Relaxed structures: Cs2KInBr4

Hydrostatic pressure was applied to Cs2KInBr4. The atoms and the lattice relaxed at each pressure.

Cs2KInBr4 (P2/m), at 1.5 GPa, relaxed in r2SCAN:
{"group": "P2/m", "cell": {"a": 8.302, "b": 4.76, "c": 8.315, "beta": 109.12}, "sites": [["Br", "2m", 0.238, 0, 0.7207], ["Br", "2n", 0.2563, 0.5, 0.2778], ["Cs", "1a", 0, 0, 0], ["Cs", "1e", 0.5, 0.5, 0], ["In", "1g", 0.5, 0, 0.5], ["K", "1f", 0, 0.5, 0.5]]}

Cs2KInBr4 (P2/m), at 1.5 GPa, relaxed in PBEsol:
{"group": "P2/m", "cell": {"a": 8.172, "b": 4.699, "c": 8.189, "beta": 109.2}, "sites": [["Br", "2m", 0.24, 0, 0.7217], ["Br", "2n", 0.2576, 0.5, 0.2772], ["Cs", "1a", 0, 0, 0], ["Cs", "1e", 0.5, 0.5, 0], ["In", "1g", 0.5, 0, 0.5], ["K", "1f", 0, 0.5, 0.5]]}

Cs2KInBr4 (P2/m), at 3 GPa, relaxed in r2SCAN:
{"group": "P2/m", "cell": {"a": 8.171, "b": 4.597, "c": 8.194, "beta": 108.36}, "sites": [["Br", "2m", 0.2371, 0, 0.7199], ["Br", "2n", 0.2558, 0.5, 0.2782], ["Cs", "1a", 0, 0, 0], ["Cs", "1e", 0.5, 0.5, 0], ["In", "1g", 0.5, 0, 0.5], ["K", "1f", 0, 0.5, 0.5]]}

Cs2KInBr4 (P2/m), at 3 GPa, relaxed in PBEsol:
{"group": "P2/m", "cell": {"a": 8.036, "b": 4.562, "c": 8.062, "beta": 108.69}, "sites": [["Br", "2m", 0.2388, 0, 0.7207], ["Br", "2n", 0.2569, 0.5, 0.2777], ["Cs", "1a", 0, 0, 0], ["Cs", "1e", 0.5, 0.5, 0], ["In", "1g", 0.5, 0, 0.5], ["K", "1f", 0, 0.5, 0.5]]}

Cs2KInBr4 (P2/m), at 4.5 GPa, relaxed in r2SCAN:
{"group": "P2/m", "cell": {"a": 8.196, "b": 4.247, "c": 8.215, "beta": 105.33}, "sites": [["Br", "2m", 0.2378, 0, 0.7209], ["Br", "2n", 0.2542, 0.5, 0.2767], ["Cs", "1a", 0, 0, 0], ["Cs", "1e", 0.5, 0.5, 0], ["In", "1g", 0.5, 0, 0.5], ["K", "1f", 0, 0.5, 0.5]]}

Cs2KInBr4 (P2/m), at 4.5 GPa, relaxed in PBEsol:
{"group": "P2/m", "cell": {"a": 8.054, "b": 4.216, "c": 8.103, "beta": 105.64}, "sites": [["Br", "2m", 0.2393, 0, 0.7219], ["Br", "2n", 0.2552, 0.5, 0.2761], ["Cs", "1a", 0, 0, 0], ["Cs", "1e", 0.5, 0.5, 0], ["In", "1g", 0.5, 0, 0.5], ["K", "1f", 0, 0.5, 0.5]]}

Cs2KInBr4 (P2/m), at 6 GPa, relaxed in r2SCAN:
{"group": "P2/m", "cell": {"a": 8.177, "b": 4.006, "c": 8.224, "beta": 103.3}, "sites": [["Br", "2m", 0.2389, 0, 0.7217], ["Br", "2n", 0.2529, 0.5, 0.2755], ["Cs", "1a", 0, 0, 0], ["Cs", "1e", 0.5, 0.5, 0], ["In", "1g", 0.5, 0, 0.5], ["K", "1f", 0, 0.5, 0.5]]}

Cs2KInBr4 (P2/m), at 6 GPa, relaxed in PBEsol:
{"group": "P2/m", "cell": {"a": 8.066, "b": 3.944, "c": 8.119, "beta": 103.28}, "sites": [["Br", "2m", 0.2404, 0, 0.7228], ["Br", "2n", 0.2536, 0.5, 0.2748], ["Cs", "1a", 0, 0, 0], ["Cs", "1e", 0.5, 0.5, 0], ["In", "1g", 0.5, 0, 0.5], ["K", "1f", 0, 0.5, 0.5]]}
